Relaxed structures from a DFT study of interstitial B in Sb2Te3 (R-3m)

They can include metastable forms and reference structures, such as a clean host or a free molecule. Learned potentials proposed many of the starting structures, and made any amorphous part.

A periodic cell (BSb20Te30, charge +3), relaxed in r2SCAN+rVV10:
51
Lattice="10.7161 -3.7122 0 -4.2864 2.4748 -10.3073 0 14.8487 0" pbc="T T T"
Te 0.015 2.474 -10.3
Te 4.307 2.517 -10.271
Te -2.141 6.163 -10.271
Te 2.145 6.181 -10.284
Te 6.432 6.171 -10.293
Te 2.134 13.626 -10.227
Sb 2.285 1.396 -8.46
Sb 4.124 12.492 -8.494
Sb -2.141 8.436 -8.435
Sb 6.376 8.666 -8.436
Sb -2.164 16.142 -8.446
Sb 6.451 1.174 -8.269
Sb 0.04 4.924 -8.301
Sb 2.129 8.635 -8.324
Sb 0.01 12.255 -8.33
Sb 4.32 5.026 -8.237
Te 4.251 0.016 -6.655
Te 2.119 11.148 -6.652
Te -2.141 3.679 -6.638
Te 2.158 3.721 -6.604
Te 6.446 3.708 -6.623
Te -0.033 7.414 -6.629
Te 4.278 7.491 -6.607
Te 6.632 11.023 -6.565
Te -0.274 14.7 -6.567
Te -2.206 11.401 -6.504
B -2.193 13.635 -5.87
Te 6.47 -1.18 -3.684
Te 4.31 2.459 -3.697
Te 8.593 2.473 -3.68
Te 6.453 6.143 -3.701
Te 2.192 6.151 -3.726
Te 0.008 9.837 -3.694
Te 4.288 9.887 -3.722
Te 2.187 13.584 -3.723
Te 0.011 2.51 -3.649
Te 8.576 9.924 -3.589
Sb 4.255 12.411 -2.065
Sb 8.56 -2.309 -1.954
Sb 2.141 1.204 -2.049
Sb 6.428 1.294 -1.972
Sb 4.325 4.927 -1.985
Sb 0.053 5.046 -2.041
Sb 2.133 8.648 -2.021
Sb 6.309 8.572 -2.028
Sb 8.58 4.942 -1.949
Sb 0.104 12.243 -1.905
Te 2.161 11.128 -0.068
Te 0 0.005 -0.018
Te 4.291 7.406 -0.025
Te 8.569 7.442 -0.011

A periodic cell (BSb20Te30, charge +1), relaxed in r2SCAN+rVV10:
51
Lattice="10.7161 -3.7122 0 -4.2864 2.4748 -10.3073 0 14.8487 0" pbc="T T T"
Te 6.437 -0.967 -10.152
Te 4.567 2.317 -10.189
Te -2.377 6.008 -10.165
B 6.437 1.231 -9.422
Sb 2.17 1.197 -8.436
Sb 0.064 4.855 -8.354
Sb 4.275 5.036 -8.4
Sb 2.09 8.624 -8.4
Sb 6.428 8.666 -8.42
Sb 0.023 12.335 -8.381
Sb 4.27 12.308 -8.358
Sb -2.057 16.005 -8.44
Sb -2.168 8.683 -8.346
Sb 6.49 1.259 -7.083
Te 2.217 3.702 -6.684
Te -0.055 7.418 -6.673
Te 4.219 7.485 -6.716
Te 2.112 11.077 -6.681
Te 6.448 11.117 -6.709
Te -2.12 11.167 -6.699
Te 0.02 14.785 -6.727
Te 4.02 -0.182 -6.567
Te -1.79 3.385 -6.595
Te 6.327 4.208 -6.549
Te 8.628 2.452 -3.759
Te 2.178 6.174 -3.774
Te 6.492 -1.279 -3.736
Te 0.136 2.414 -3.715
Te 4.356 2.416 -3.697
Te -0.013 9.923 -3.689
Te 4.315 9.865 -3.716
Te 8.585 9.874 -3.72
Te 2.147 13.579 -3.703
Te 6.427 6.225 -3.647
Sb 8.578 -2.514 -2.055
Sb 6.467 1.234 -2.107
Sb 0.043 4.959 -2.099
Sb 4.291 5.019 -2.063
Sb -0.001 12.353 -2.076
Sb 2.194 1.203 -2.006
Sb 2.147 8.663 -2.009
Sb 6.418 8.676 -1.965
Sb 4.306 12.334 -2.015
Sb 8.579 4.944 -1.929
Te 4.365 -0.029 -0.051
Te 6.387 3.689 -0.087
Te 0.01 7.41 -0.087
Te 4.246 7.401 -0.074
Te 2.163 11.081 -0.097
Te 6.462 11.152 -0.077
Te 8.569 7.392 -0.038

A periodic cell (BSb20Te30, charge -1), relaxed in r2SCAN+rVV10:
51
Lattice="10.7161 -3.7122 0 -4.2864 2.4748 -10.3073 0 14.8487 0" pbc="T T T"
Te 4.357 2.327 -10.299
Te 0.153 2.468 -10.268
Te 6.432 6.185 -10.279
Te -2.02 6.374 -10.21
B -3.484 3.047 -9.871
Sb -2.253 16.421 -8.569
Sb 6.606 1.106 -8.501
Sb 2.093 8.606 -8.381
Sb 6.335 8.712 -8.359
Sb -0.101 12.443 -8.413
Sb 2.113 1.114 -8.287
Sb 4.331 4.849 -8.337
Sb 0.085 4.921 -8.231
Sb 4.053 12.272 -8.196
Sb -2.218 8.745 -8.092
Te 6.364 11.281 -6.75
Te 4.4 -0.044 -6.698
Te 4.202 7.451 -6.678
Te 0.069 14.775 -6.662
Te 2.192 3.642 -6.583
Te -2.019 3.705 -6.559
Te 1.879 11.093 -6.594
Te -2.271 11.304 -6.554
Te 6.383 3.83 -6.518
Te -0.051 7.394 -6.528
Te 6.217 -1.205 -3.92
Te 0 9.623 -3.893
Te 8.425 9.84 -3.892
Te 4.328 2.383 -3.732
Te 8.638 2.364 -3.686
Te 2.181 6.059 -3.723
Te 6.462 6.161 -3.732
Te 4.239 9.891 -3.727
Te 0.089 2.319 -3.468
Te 1.987 13.718 -3.54
Sb -0.1 12.173 -2.337
Sb 8.409 -2.477 -2.216
Sb 6.385 1.185 -2.142
Sb 4.319 4.864 -2.121
Sb 8.53 4.859 -1.964
Sb 2.132 8.613 -2.019
Sb 6.282 8.631 -1.971
Sb 4.16 12.402 -2.024
Sb -0.034 4.901 -1.914
Sb 2.039 1.308 -1.343
Te 9.874 10.616 -0.341
Te 4.213 7.38 -0.088
Te 2.015 11.181 -0.142
Te 6.454 3.634 -0.046
Te 8.435 7.284 0.001
Te 6.257 11.11 -0.028

A periodic cell (BSb20Te30, atomic moments summing to 0.6 μB), relaxed in r2SCAN+rVV10:
51
Lattice="10.7161 -3.7122 0 -4.2864 2.4748 -10.3073 0 14.8487 0" pbc="T T T"
Te 2.153 6.179 -10.283
Te -4.262 9.956 -10.258
Te 4.235 2.485 -10.239
Te -2.196 6.238 -10.199
Sb 0.086 12.231 -8.707
Sb 2.183 1.309 -8.467
Sb 4.191 12.406 -8.44
Sb -2.191 16.184 -8.394
Sb 6.405 1.251 -8.339
Sb 0.027 4.93 -8.333
Sb 2.232 8.633 -8.263
Sb 7.001 8.961 -8.26
Sb 4.322 5.111 -8.219
Sb -2.152 8.646 -8.116
B -1.644 12.672 -7.275
Te 4.204 0.008 -6.691
Te -2.162 3.707 -6.655
Te 2.102 3.655 -6.653
Te 2.019 11.204 -6.709
Te 6.309 11.314 -6.7
Te 6.389 3.72 -6.55
Te -0.004 7.383 -6.591
Te -0.5 14.537 -6.609
Te 4.24 7.503 -6.539
Te -2.135 10.99 -5.937
Te 6.481 -1.138 -3.76
Te 4.27 9.899 -3.78
Te 4.298 2.474 -3.688
Te 0.029 2.582 -3.653
Te 2.137 6.125 -3.671
Te 0.048 9.821 -3.703
Te 8.484 9.906 -3.669
Te 2.093 13.704 -3.749
Te 8.614 2.476 -3.627
Te 6.359 6.082 -3.643
Sb 4.293 12.436 -2.178
Sb -0.019 12.402 -2.066
Sb 8.578 -2.432 -1.992
Sb 2.079 1.307 -2.003
Sb 6.429 1.274 -1.98
Sb 4.255 4.899 -1.984
Sb 2.192 8.697 -2.042
Sb 8.596 4.946 -1.922
Sb 0.044 5.087 -1.853
Sb 6.438 8.592 -1.939
Te 2.19 11.268 -0.235
Te 6.467 11.254 -0.2
Te 10.661 -3.658 -0.069
Te 4.259 0.013 -0.036
Te 4.245 7.326 -0.019
Te 8.556 7.454 -0.043

A periodic cell (BSb20Te30, charge +2, atomic moments summing to 0.6 μB), relaxed in r2SCAN+rVV10:
51
Lattice="10.7161 -3.7122 0 -4.2864 2.4748 -10.3073 0 14.8487 0" pbc="T T T"
Te 6.443 -1.246 -10.254
Te -0.052 9.906 -10.265
Te 0.049 2.496 -10.241
Te 4.298 2.481 -10.217
Te -2.11 6.207 -10.246
Te -2.162 13.586 -10.228
Te 2.151 13.61 -10.229
Sb 6.429 1.237 -8.357
Sb 2.157 1.213 -8.298
Sb -0.005 12.4 -8.3
Sb -2.111 16.045 -8.322
Sb 0.002 4.872 -8.205
Sb 4.269 4.913 -8.181
Sb -2.159 8.657 -8.194
Sb 2.111 8.701 -8.23
Sb 6.441 8.683 -8.195
Sb 4.31 12.384 -8.191
Te 4.303 -0.026 -6.594
Te -2.131 3.669 -6.626
Te -0.061 7.468 -6.583
Te -2.173 11.168 -6.557
Te 2.132 11.174 -6.562
Te 6.45 11.166 -6.553
Te -0.001 14.86 -6.591
Te 2.116 3.695 -6.528
Te 6.397 3.704 -6.541
Te 4.191 7.463 -6.538
Te 8.659 2.097 -3.823
Te 6.19 6.368 -3.781
Te 0.219 10.025 -3.776
Te 6.428 -1.274 -3.599
Te 0.052 2.426 -3.597
Te 4.328 2.455 -3.614
Te 2.13 6.17 -3.616
Te 4.291 9.923 -3.585
Te 8.577 9.911 -3.594
Te 2.175 13.63 -3.603
Sb 8.557 4.914 -2.986
Sb 6.446 1.199 -1.968
Sb 8.584 -2.487 -1.879
Sb 2.179 1.251 -1.886
Sb 0.03 4.865 -1.923
Sb 4.25 4.989 -1.933
Sb 2.15 8.676 -1.878
Sb 6.381 8.701 -1.895
Sb 0.016 12.427 -1.941
Sb 4.278 12.391 -1.877
B 8.576 4.947 -0.687
Te 6.658 3.861 -0.051
Te 8.569 7.165 -0.068
Te 10.47 3.85 -0.026

A periodic cell (BSb20Te30, charge +3), relaxed in r2SCAN+rVV10:
51
Lattice="10.7161 -3.7122 0 -4.2864 2.4748 -10.3073 0 14.8487 0" pbc="T T T"
Te -0.126 2.543 -10.266
Te 6.384 6.113 -10.292
Te -2.118 6.202 -10.289
Te 2.141 6.156 -10.273
Te 0.024 9.937 -10.289
Te 2.237 13.801 -10.164
Te 4.201 2.257 -10.136
B 3.164 0.63 -8.904
Sb 2.129 8.671 -8.35
Sb 4.33 12.171 -8.419
Sb 6.539 1.263 -8.305
Sb -0.102 5.17 -8.257
Sb 6.444 8.579 -8.348
Sb -2.143 8.715 -8.33
Sb 0.037 12.349 -8.319
Sb -2.328 16.089 -8.349
Sb 4.294 4.969 -8.177
Sb 1.422 1.763 -8.012
Te 4.206 -0.017 -6.997
Te -2.175 3.724 -6.576
Te 6.462 3.722 -6.59
Te 4.289 7.461 -6.591
Te -0.046 7.556 -6.579
Te 2.156 11.123 -6.64
Te 6.368 11.07 -6.637
Te -2.136 11.16 -6.618
Te -0.174 14.836 -6.529
Te 2.053 4.018 -6.309
Te 6.406 -1.216 -3.713
Te 8.595 2.409 -3.697
Te -0.001 2.465 -3.723
Te 4.355 2.462 -3.661
Te 2.188 6.136 -3.729
Te 6.471 6.149 -3.708
Te 0.018 9.865 -3.681
Te 4.285 9.905 -3.661
Te 8.606 9.876 -3.724
Te 2.177 13.599 -3.725
Sb 8.541 -2.47 -2.092
Sb 0.046 4.987 -2.066
Sb 6.472 8.573 -2.077
Sb 2.082 1.251 -2.044
Sb 8.609 4.895 -1.989
Sb 2.146 8.724 -1.979
Sb 0.031 12.373 -1.984
Sb 4.258 12.395 -1.982
Sb 6.403 1.239 -1.947
Sb 4.358 4.921 -1.915
Te 8.575 7.344 -0.043
Te 2.141 11.128 -0.016
Te 0.009 14.831 -0.036

A periodic cell (BSb20Te30, charge +3), relaxed in r2SCAN+rVV10:
51
Lattice="10.7161 -3.7122 0 -4.2864 2.4748 -10.3073 0 14.8487 0" pbc="T T T"
Te 6.205 -1.073 -10.3
Te -0.033 2.498 -10.302
Te -2.15 6.196 -10.271
Te 2.16 6.168 -10.296
Te 6.436 6.175 -10.285
Te 0.039 9.937 -10.288
Te 4.308 9.927 -10.256
Sb 6.435 8.674 -8.37
Sb -0.012 4.992 -8.34
Sb -2.108 8.625 -8.346
Sb 2.155 8.646 -8.344
Sb 2.138 1.313 -8.2
Sb 6.445 1.283 -8.185
Sb 4.314 4.993 -8.2
Sb 0.02 12.293 -8.22
Sb 4.298 12.34 -8.2
Sb -2.124 16.095 -8.229
Te -2.152 3.771 -6.594
Te 2.113 3.783 -6.558
Te 6.455 3.788 -6.558
Te 4.297 7.427 -6.623
Te 0.004 7.452 -6.63
Te -2.125 11.128 -6.647
Te 2.126 11.118 -6.566
Te 6.412 11.121 -6.579
Te -0.045 14.897 -6.611
Te 4.24 0.047 -6.521
Te 6.326 -1.183 -3.877
Te 0.172 2.573 -3.862
Te 8.627 9.754 -3.849
Te 4.317 2.492 -3.637
Te 8.584 2.517 -3.64
Te 2.164 6.208 -3.641
Te 6.445 6.199 -3.634
Te 0.028 9.911 -3.632
Te 4.313 9.887 -3.638
Te 2.182 13.598 -3.639
Sb 8.606 -2.459 -2.852
Sb 6.423 1.283 -1.958
Sb 0.007 5.033 -1.974
Sb 6.442 8.655 -1.985
Sb 4.284 12.392 -1.953
Sb 2.199 1.251 -1.935
Sb 4.286 4.979 -1.899
Sb 8.579 4.978 -1.918
Sb 2.153 8.684 -1.939
Sb 0.053 12.333 -1.929
B 8.578 -2.456 -0.574
Te 8.569 -0.219 -0.049
Te 2.162 11.183 -0.001
Te 6.654 11.3 -0.012

A periodic cell (BSb20Te30, charge +2, atomic moments summing to 0.6 μB), relaxed in r2SCAN+rVV10:
51
Lattice="10.7161 -3.7122 0 -4.2864 2.4748 -10.3073 0 14.8487 0" pbc="T T T"
Te -0.215 2.299 -10.253
Te -4.032 17.168 -10.278
Te -2.126 13.853 -10.221
B -2.132 16.067 -9.613
Sb 2.198 1.175 -8.37
Sb 6.413 1.295 -8.377
Sb 4.263 4.912 -8.412
Sb 2.161 8.628 -8.411
Sb 6.423 8.598 -8.352
Sb -2.144 8.656 -8.414
Sb 0.054 12.318 -8.402
Sb 4.285 12.338 -8.425
Sb -0.003 4.965 -8.336
Sb -2.122 16.103 -7.312
Te 4.314 -0.008 -6.685
Te 2.115 3.709 -6.683
Te 6.387 3.737 -6.702
Te 0.012 7.436 -6.701
Te 4.266 7.379 -6.695
Te -2.134 11.102 -6.699
Te 2.151 11.095 -6.712
Te -2.213 4.07 -6.476
Te 6.217 10.993 -6.519
Te 0.25 14.652 -6.522
Te 0.043 2.47 -3.754
Te 4.324 2.479 -3.767
Te 2.25 13.551 -3.76
Te 6.505 -1.304 -3.715
Te 8.574 2.496 -3.67
Te 2.142 6.193 -3.694
Te 6.444 6.155 -3.709
Te 4.312 9.836 -3.746
Te 8.615 9.844 -3.74
Te -0.002 9.85 -3.745
Sb 8.605 -2.493 -2.102
Sb 2.169 1.257 -2.116
Sb 6.435 1.302 -2.088
Sb 2.136 8.634 -2.102
Sb -0.002 12.333 -2.101
Sb 4.336 12.316 -2.082
Sb 4.29 4.958 -1.989
Sb 8.557 4.97 -1.979
Sb 6.444 8.617 -2.005
Sb 0.014 4.94 -1.933
Te 8.555 -0.045 -0.052
Te 2.145 3.688 -0.082
Te 6.395 3.674 -0.055
Te 4.294 7.407 -0.066
Te 8.601 7.424 -0.07
Te 0.002 7.415 -0.041
Te 6.49 11.105 -0.031

A periodic cell (BSb20Te30, charge +2, atomic moments summing to 0.6 μB), relaxed in r2SCAN+rVV10:
51
Lattice="10.7161 -3.7122 0 -4.2864 2.4748 -10.3073 0 14.8487 0" pbc="T T T"
Te 0.032 2.482 -10.273
Te -2.103 6.272 -10.285
Te 4.165 9.86 -10.302
Sb 2.205 1.253 -8.355
Sb 4.289 4.957 -8.411
Sb 6.396 8.678 -8.366
Sb 0.063 12.416 -8.355
Sb 4.311 12.355 -8.371
Sb 6.477 1.3 -8.254
Sb 0.022 4.918 -8.328
Sb 2.101 8.62 -8.332
Sb -2.173 8.739 -8.314
Sb -2.101 16.094 -8.254
Te 2.161 3.729 -6.659
Te 4.25 7.446 -6.679
Te -2.188 11.219 -6.653
Te 2.082 11.195 -6.681
Te 4.3 -0.012 -6.627
Te -2.118 3.725 -6.619
Te 6.406 3.752 -6.633
Te -0.027 7.443 -6.59
Te 6.406 11.167 -6.623
Te 0.044 14.85 -6.638
Te 0.02 9.536 -4.036
Te 8.416 10.025 -3.875
Te 4.264 9.926 -3.761
Te 6.475 -1.217 -3.701
Te 4.337 2.441 -3.718
Te 8.565 2.362 -3.7
Te 0.083 2.518 -3.683
Te 2.191 6.139 -3.737
Te 6.438 6.162 -3.746
Te 2.091 13.633 -3.321
Sb -0.771 11.866 -2.37
Sb 8.636 -2.443 -2.058
Sb 8.514 4.8 -2.092
Sb 2.135 8.634 -2.132
Sb 4.307 4.97 -2.038
Sb 6.28 8.686 -2.026
Sb 6.434 1.217 -1.948
Sb 2.222 1.426 -1.937
Sb 0.039 4.964 -1.941
Sb 4.42 12.381 -1.947
B 0.958 12.98 -1.43
Te 2.018 11.354 -0.196
Te 4.26 7.454 -0.097
Te 0.102 14.69 -0.149
Te 8.623 -0.02 -0.02
Te 6.444 3.713 -0.037
Te 0.011 7.463 -0.015
Te 6.484 11.139 -0.033

A periodic cell (BSb20Te30, charge +1), relaxed in r2SCAN+rVV10:
51
Lattice="10.7161 -3.7122 0 -4.2864 2.4748 -10.3073 0 14.8487 0" pbc="T T T"
Te -0.008 2.435 -10.292
Te 4.257 9.837 -10.291
Te 6.426 13.579 -10.296
Te 0.04 10.134 -9.918
Sb 2.14 1.231 -8.396
Sb 4.304 12.288 -8.354
Sb 6.394 1.149 -8.286
Sb 6.367 8.597 -8.348
Sb 2.077 8.735 -8.278
Sb -2.078 8.781 -8.301
Sb -2.116 16.019 -8.35
Sb -0.02 4.902 -8.248
Sb 4.359 4.906 -8.241
Sb 0.009 12.419 -8.061
Te 6.414 11.097 -6.67
Te 4.285 0.011 -6.647
Te -2.18 3.685 -6.625
Te 2.147 3.658 -6.635
Te 6.387 3.684 -6.615
Te -0.069 7.435 -6.591
Te 4.314 7.416 -6.575
Te -2.173 11.219 -6.498
Te 2.182 11.161 -6.517
Te -0.001 15.054 -6.513
Te 1.937 6.103 -4.026
Te 6.607 6.063 -3.949
Te 6.446 -1.312 -3.691
Te 0.006 2.432 -3.664
Te 8.569 2.371 -3.696
Te -0.01 9.897 -3.699
Te 4.317 9.917 -3.729
Te 8.608 9.882 -3.691
Te 2.143 13.556 -3.692
Te 4.307 2.602 -3.342
Sb 4.233 6.07 -2.302
Sb 2.073 8.664 -2.162
Sb 6.47 8.7 -2.126
Sb 2.071 1.145 -1.997
Sb 6.493 1.079 -1.972
Sb 0.044 4.901 -2.015
Sb 8.513 4.855 -2.035
Sb 8.549 -2.493 -1.929
Sb 0.019 12.344 -1.918
Sb 4.269 12.334 -1.92
B 4.301 3.932 -1.495
Te 2.389 3.756 -0.194
Te 6.178 3.758 -0.201
Te 6.424 11.086 -0.059
Te 8.622 -0.022 -0.002
Te 0.005 7.389 -0.033
Te 2.159 11.055 -0.046

A periodic cell (BSb20Te30, charge -1), relaxed in r2SCAN+rVV10:
51
Lattice="10.7161 -3.7122 0 -4.2864 2.4748 -10.3073 0 14.8487 0" pbc="T T T"
Te 4.287 2.421 -10.274
Te 6.334 6.186 -10.295
Te -2.097 6.262 -10.268
Te 2.133 13.526 -10.25
Te -2.202 13.755 -10.247
Te -0.704 10.479 -9.989
Sb 2.109 8.555 -9.042
Sb 2.185 1.204 -8.358
Sb 6.405 1.26 -8.357
Sb 0.018 4.948 -8.283
Sb 4.301 4.957 -8.276
Sb 4.278 12.337 -8.343
Sb -2.133 16.139 -8.294
Sb 6.377 8.643 -8.174
Sb -2.233 8.672 -8.167
Sb 0.029 12.585 -7.927
Te 0.082 7.528 -6.801
Te 2.174 10.994 -6.779
Te 4.264 7.418 -6.65
Te 4.304 -0.066 -6.623
Te -2.154 3.788 -6.605
Te 2.144 3.756 -6.604
Te 6.397 11.145 -6.57
Te 6.373 3.662 -6.515
Te -2.114 11.259 -6.352
Te 0.022 15.134 -6.389
Te 6.408 6.001 -3.86
Te -0.116 9.931 -3.873
Te 4.337 2.227 -3.842
Te 8.675 2.374 -3.774
Te 6.491 -1.459 -3.73
Te 8.626 9.904 -3.736
Te 2.234 13.553 -3.669
Te 0.066 2.504 -3.647
Te 4.297 9.733 -3.556
Te 2.176 6.273 -3.53
Sb 6.398 1.08 -2.205
Sb 8.593 4.847 -2.126
Sb -0.019 12.415 -2.088
Sb 8.589 -2.58 -1.979
Sb 2.195 1.243 -2.011
Sb 1.942 8.819 -2.011
Sb 0.031 4.964 -1.875
Sb 4.398 5.091 -1.901
Sb 6.345 8.239 -1.899
Sb 4.248 12.287 -1.863
B 5.125 6.801 -0.545
Te 6.521 3.456 -0.121
Te 0.069 -0.006 -0.012
Te 4.335 -0.034 -0.001
Te 8.763 7.373 -0.042

A periodic cell (BSb38Te57, charge +3), relaxed in r2SCAN+rVV10:
96
Lattice="-4.2864 9.8991 -10.3073 -15.0026 3.7122 0 -4.2864 12.3739 10.3073" pbc="T T T"
Sb -12.928 12.318 -8.353
Sb -8.553 12.315 -8.356
Sb -17.179 12.373 -8.379
Te -4.291 7.417 -6.693
Te -15.041 11.115 -6.67
Te -10.714 11.135 -6.683
Te -6.412 11.105 -6.678
Te -17.162 14.829 -6.692
Te -12.868 14.801 -6.715
Te -8.605 14.797 -6.712
Te -10.731 6.199 -3.671
Te -6.461 6.2 -3.704
Te -17.152 9.918 -3.676
Te -12.867 9.918 -3.681
Te -8.599 9.899 -3.692
Te -4.306 9.89 -3.669
Te -15.026 13.612 -3.683
Te -10.749 13.614 -3.684
Te -6.456 13.585 -3.688
Te -17.186 17.325 -3.696
Te -12.898 17.291 -3.704
Te -8.567 17.3 -3.684
Sb -15.09 16.103 -2.107
Sb -12.859 19.774 -2.068
Sb -12.847 4.972 -1.97
Sb -8.583 4.965 -2.029
Sb -4.29 5.006 -2.042
Sb -14.97 8.71 -1.971
Sb -10.707 8.677 -1.999
Sb -6.444 8.678 -2.009
Sb -17.168 12.365 -1.97
Sb -12.869 12.369 -2.019
Sb -8.593 12.374 -2.013
Sb -19.365 16.053 -1.979
Sb -10.687 16.104 -2.024
Sb -6.432 16.061 -2.007
Sb -17.2 19.818 -2.01
Sb -8.394 19.739 -1.914
Te -6.463 11.131 -0.065
Te -8.614 14.859 -0.057
Te -10.754 18.571 -0.062
Te -12.862 22.25 -0.056
Te -21.426 22.255 -0.058
Te -10.726 3.701 -0.037
Te -6.438 3.715 0.02
Te -2.156 3.743 -0.047
Te -12.87 7.427 -0.029
Te -8.594 7.42 -0.023
Te -4.311 7.426 -0.028
Te -10.74 11.143 -0.02
Te -15.026 11.154 -0.007
Te -17.169 14.86 -0.005
Te -12.872 14.855 0.045
Te -19.293 18.55 -0.019
Te -14.994 18.568 -0.022
Te -17.146 22.261 -0.03
Sb -6.478 5.976 1.822
Sb -4.314 9.882 1.82
Sb -10.913 13.671 1.805
Sb -6.473 13.663 1.827
Sb -16.981 17.411 1.81
Sb -15.014 6.161 1.927
Sb -10.753 6.161 1.93
Sb -8.68 9.845 1.871
Sb -12.929 9.891 1.938
Sb -8.613 17.328 1.922
Sb -10.709 21.021 1.934
Sb -14.966 21.1 1.915
Sb -17.179 9.93 1.998
Sb -15.067 13.611 1.961
Sb -12.828 17.381 1.984
Sb -19.266 20.992 1.989
Te -15.019 8.641 3.627
Te -10.751 8.644 3.6
Te -17.211 12.379 3.627
Te -12.898 12.394 3.601
Te -15.015 16.126 3.608
Te -10.731 16.093 3.604
Te -6.461 16.081 3.582
Te -17.124 19.796 3.595
Te -12.859 19.839 3.643
Te -6.461 8.948 3.718
Te -8.354 12.235 3.711
Te -4.552 12.257 3.67
B -6.453 11.145 4.391
Te -15.008 11.131 6.624
Te -10.773 11.132 6.597
Te -17.129 14.846 6.634
Te -12.86 14.866 6.621
Te -8.58 14.888 6.642
Te -19.28 18.623 6.636
Te -6.373 11.189 6.67
Sb -14.974 13.642 8.309
Sb -10.701 13.55 8.265
Sb -6.385 13.829 8.373
Te -4.295 12.366 10.269

A periodic cell (BSb38Te57, charge +1), relaxed in r2SCAN+rVV10:
96
Lattice="-4.2864 9.8991 -10.3073 -15.0026 3.7122 0 -4.2864 12.3739 10.3073" pbc="T T T"
Sb -12.871 12.369 -8.398
Sb -17.124 12.346 -8.334
Sb -8.61 12.311 -8.316
Sb -19.26 16.11 -6.979
Te -4.289 7.415 -6.674
Te -14.972 11.069 -6.709
Te -10.798 11.128 -6.699
Te -12.808 14.876 -6.695
Te -8.529 14.844 -6.649
Te -6.815 10.863 -6.518
Te -16.742 14.655 -6.53
Te -17.126 9.914 -3.698
Te -4.308 9.91 -3.681
Te -10.698 13.625 -3.675
Te -6.408 13.622 -3.699
Te -17.122 17.322 -3.694
Te -12.84 17.345 -3.681
Te -8.542 17.411 -3.655
Te -10.714 6.171 -3.635
Te -6.365 6.151 -3.609
Te -8.643 9.824 -3.633
Te -12.853 9.854 -3.633
Te -14.923 13.578 -3.629
Sb -12.829 4.953 -2.019
Sb -4.255 4.981 -2.048
Sb -10.695 8.65 -1.967
Sb -14.987 8.693 -2.016
Sb -17.125 12.408 -1.983
Sb -8.554 12.416 -1.994
Sb -19.272 16.107 -2.019
Sb -14.965 16.085 -2.002
Sb -10.713 16.105 -1.982
Sb -6.377 16.095 -1.951
Sb -17.118 19.812 -2.008
Sb -12.85 19.796 -1.973
Sb -8.534 19.799 -2.047
Sb -8.537 4.923 -1.903
Sb -6.381 8.691 -1.909
Sb -12.802 12.388 -1.945
Te -6.419 11.153 -0.054
Te -12.829 14.836 -0.076
Te -17.131 14.859 -0.06
Te -8.538 14.861 -0.066
Te -19.272 18.55 -0.066
Te -6.412 3.716 -0.014
Te -10.726 3.756 -0.018
Te -8.525 7.426 0.014
Te -4.247 7.435 -0.041
Te -14.992 11.156 -0.043
Te -10.64 11.151 -0.021
Te -10.697 18.545 -0.05
Te -14.988 18.555 -0.04
Te -21.427 22.275 -0.027
Te -17.134 22.274 -0.027
Te -12.864 22.266 -0.01
Te -15.002 4.035 0.239
Te -13.106 7.308 0.172
Te -1.868 3.553 0.262
B -14.965 6.205 0.989
Sb -10.658 6.186 1.942
Sb -4.312 9.909 1.911
Sb -12.828 9.993 1.904
Sb -15.03 13.627 1.906
Sb -10.681 13.62 1.929
Sb -6.435 13.613 1.933
Sb -17.157 17.307 1.929
Sb -12.855 17.29 1.899
Sb -8.585 17.335 1.949
Sb -19.305 20.998 1.923
Sb -15.037 20.999 1.921
Sb -10.795 20.993 1.946
Sb -6.39 6.183 1.967
Sb -17.115 9.928 1.979
Sb -8.57 9.88 1.956
Te -10.698 8.693 3.622
Te -6.385 8.678 3.635
Te -12.809 12.441 3.585
Te -8.543 12.388 3.623
Te -17.157 12.452 3.603
Te -19.285 16.091 3.604
Te -14.995 16.093 3.587
Te -10.697 16.083 3.616
Te -6.421 16.077 3.618
Te -12.887 19.693 3.591
Te -17.152 19.769 3.605
Te -14.913 9.133 3.752
Te -10.696 11.151 6.64
Te -6.415 11.183 6.647
Te -17.121 14.881 6.634
Te -19.302 18.569 6.633
Te -14.979 11.232 6.687
Te -8.538 14.838 6.654
Te -12.843 14.87 6.678
Sb -10.703 13.619 8.343
Sb -6.417 13.614 8.318
Sb -14.969 13.633 8.378
